Relaxed structures: ZrAu2Al

In ZrAu2Al, every Zr atom was replaced by Ti, Hf or Ta. Each began in the structure of ZrAu2Al, and the atoms and the lattice relaxed within its symmetry.

ZrAu2Al (P63/mmc), relaxed in vdW-DF2 (VASP):
{"group": "P6_3/mmc", "cell": {"a": 4.535, "c": 9.165}, "sites": [["Al", "2a", 0, 0, 0], ["Au", "4f", "1/3", "2/3", 0.5923], ["Zr", "2c", "1/3", "2/3", 0.25]]}

ZrAu2Al (P63/mmc), relaxed in r2SCAN+SOC (our DFT code):
{"group": "P6_3/mmc", "cell": {"a": 4.416, "c": 8.704}, "sites": [["Al", "2a", 0, 0, 0], ["Au", "4f", "1/3", "2/3", 0.5888], ["Zr", "2c", "1/3", "2/3", 0.25]]}

ZrAu2Al (P63/mmc), relaxed in HSE06 (our DFT code):
{"group": "P6_3/mmc", "cell": {"a": 4.438, "c": 8.64}, "sites": [["Al", "2a", 0, 0, 0], ["Au", "4f", "1/3", "2/3", 0.5883], ["Zr", "2c", "1/3", "2/3", 0.25]]}

ZrAu2Al (P63/mmc), relaxed in HSEsol (our DFT code):
{"group": "P6_3/mmc", "cell": {"a": 4.407, "c": 8.566}, "sites": [["Al", "2a", 0, 0, 0], ["Au", "4f", "1/3", "2/3", 0.5881], ["Zr", "2c", "1/3", "2/3", 0.25]]}

TiAu2Al (P63/mmc), relaxed in PBEsol (our DFT code):
{"group": "P6_3/mmc", "cell": {"a": 4.347, "c": 8.298}, "sites": [["Al", "2a", 0, 0, 0], ["Au", "4f", "1/3", "2/3", 0.5874], ["Ti", "2c", "1/3", "2/3", 0.25]]}

TiAu2Al (P63/mmc), relaxed in vdW-DF2 (VASP):
{"group": "P6_3/mmc", "cell": {"a": 4.463, "c": 8.879}, "sites": [["Al", "2a", 0, 0, 0], ["Au", "4f", "1/3", "2/3", 0.5922], ["Ti", "2c", "1/3", "2/3", 0.25]]}

TiAu2Al (P63/mmc), relaxed in r2SCAN+SOC (our DFT code):
{"group": "P6_3/mmc", "cell": {"a": 4.35, "c": 8.361}, "sites": [["Al", "2a", 0, 0, 0], ["Au", "4f", "1/3", "2/3", 0.5879], ["Ti", "2c", "1/3", "2/3", 0.25]]}

TiAu2Al (P63/mmc), relaxed in HSE06 (our DFT code):
{"group": "P6_3/mmc", "cell": {"a": 4.367, "c": 8.316}, "sites": [["Al", "2a", 0, 0, 0], ["Au", "4f", "1/3", "2/3", 0.5873], ["Ti", "2c", "1/3", "2/3", 0.25]]}

TiAu2Al (P63/mmc), relaxed in HSEsol (our DFT code):
{"group": "P6_3/mmc", "cell": {"a": 4.337, "c": 8.238}, "sites": [["Al", "2a", 0, 0, 0], ["Au", "4f", "1/3", "2/3", 0.587], ["Ti", "2c", "1/3", "2/3", 0.25]]}

HfAu2Al (P63/mmc), relaxed in vdW-DF2 (VASP):
{"group": "P6_3/mmc", "cell": {"a": 4.504, "c": 9.153}, "sites": [["Al", "2a", 0, 0, 0], ["Au", "4f", "1/3", "2/3", 0.5937], ["Hf", "2c", "1/3", "2/3", 0.25]]}

HfAu2Al (P63/mmc), relaxed in r2SCAN+SOC (our DFT code):
{"group": "P6_3/mmc", "cell": {"a": 4.402, "c": 8.619}, "sites": [["Al", "2a", 0, 0, 0], ["Au", "4f", "1/3", "2/3", 0.5893], ["Hf", "2c", "1/3", "2/3", 0.25]]}

HfAu2Al (P63/mmc), relaxed in HSE06 (our DFT code):
{"group": "P6_3/mmc", "cell": {"a": 4.429, "c": 8.591}, "sites": [["Al", "2a", 0, 0, 0], ["Au", "4f", "1/3", "2/3", 0.5887], ["Hf", "2c", "1/3", "2/3", 0.25]]}

HfAu2Al (P63/mmc), relaxed in HSEsol (our DFT code):
{"group": "P6_3/mmc", "cell": {"a": 4.398, "c": 8.514}, "sites": [["Al", "2a", 0, 0, 0], ["Au", "4f", "1/3", "2/3", 0.5884], ["Hf", "2c", "1/3", "2/3", 0.25]]}

TaAu2Al (P63/mmc), unstable to distortion according to a learned potential, relaxed in PBEsol (our DFT code):
{"group": "P6_3/mmc", "cell": {"a": 4.347, "c": 8.436}, "sites": [["Al", "2a", 0, 0, 0], ["Au", "4f", "1/3", "2/3", 0.5911], ["Ta", "2c", "1/3", "2/3", 0.25]]}

TaAu2Al (P63/mmc), unstable to distortion according to a learned potential, relaxed in vdW-DF2 (VASP):
{"group": "P6_3/mmc", "cell": {"a": 4.47, "c": 8.963}, "sites": [["Al", "2a", 0, 0, 0], ["Au", "4f", "1/3", "2/3", 0.5943], ["Ta", "2c", "1/3", "2/3", 0.25]]}

TaAu2Al (P63/mmc), unstable to distortion according to a learned potential, relaxed in r2SCAN+SOC (our DFT code):
{"group": "P6_3/mmc", "cell": {"a": 4.343, "c": 8.527}, "sites": [["Al", "2a", 0, 0, 0], ["Au", "4f", "1/3", "2/3", 0.5923], ["Ta", "2c", "1/3", "2/3", 0.25]]}

TaAu2Al (P63/mmc), unstable to distortion according to a learned potential, relaxed in HSE06 (our DFT code):
{"group": "P6_3/mmc", "cell": {"a": 4.358, "c": 8.485}, "sites": [["Al", "2a", 0, 0, 0], ["Au", "4f", "1/3", "2/3", 0.5917], ["Ta", "2c", "1/3", "2/3", 0.25]]}

TaAu2Al (P63/mmc), unstable to distortion according to a learned potential, relaxed in HSEsol (our DFT code):
{"group": "P6_3/mmc", "cell": {"a": 4.331, "c": 8.412}, "sites": [["Al", "2a", 0, 0, 0], ["Au", "4f", "1/3", "2/3", 0.5914], ["Ta", "2c", "1/3", "2/3", 0.25]]}

TaAu2Al (P63/mmc), held on the lattice of ZrAu2Al, relaxed in r2SCAN (our DFT code):
{"group": "P6_3/mmc", "cell": {"a": 4.424, "c": 8.722}, "sites": [["Al", "2a", 0, 0, 0], ["Au", "4f", "1/3", "2/3", 0.5934], ["Ta", "2c", "1/3", "2/3", 0.25]]}

TaAu2Al (P63/mmc), held on the lattice of ZrAu2Al, relaxed in PBEsol (our DFT code):
{"group": "P6_3/mmc", "cell": {"a": 4.41, "c": 8.619}, "sites": [["Al", "2a", 0, 0, 0], ["Au", "4f", "1/3", "2/3", 0.5921], ["Ta", "2c", "1/3", "2/3", 0.25]]}

TaAu2Al (P63/mmc), held on the lattice of ZrAu2Al, relaxed in vdW-DF2 (VASP):
{"group": "P6_3/mmc", "cell": {"a": 4.534, "c": 9.174}, "sites": [["Al", "2a", 0, 0, 0], ["Au", "4f", "1/3", "2/3", 0.596], ["Ta", "2c", "1/3", "2/3", 0.25]]}

TaAu2Al (P63/mmc), held on the lattice of ZrAu2Al, relaxed in r2SCAN+SOC (our DFT code):
{"group": "P6_3/mmc", "cell": {"a": 4.416, "c": 8.704}, "sites": [["Al", "2a", 0, 0, 0], ["Au", "4f", "1/3", "2/3", 0.5935], ["Ta", "2c", "1/3", "2/3", 0.25]]}

TaAu2Al (P63/mmc), held on the lattice of ZrAu2Al, relaxed in HSE06 (our DFT code):
{"group": "P6_3/mmc", "cell": {"a": 4.438, "c": 8.64}, "sites": [["Al", "2a", 0, 0, 0], ["Au", "4f", "1/3", "2/3", 0.5924], ["Ta", "2c", "1/3", "2/3", 0.25]]}

TaAu2Al (P63/mmc), held on the lattice of ZrAu2Al, relaxed in HSEsol (our DFT code):
{"group": "P6_3/mmc", "cell": {"a": 4.408, "c": 8.566}, "sites": [["Al", "2a", 0, 0, 0], ["Au", "4f", "1/3", "2/3", 0.5921], ["Ta", "2c", "1/3", "2/3", 0.25]]}
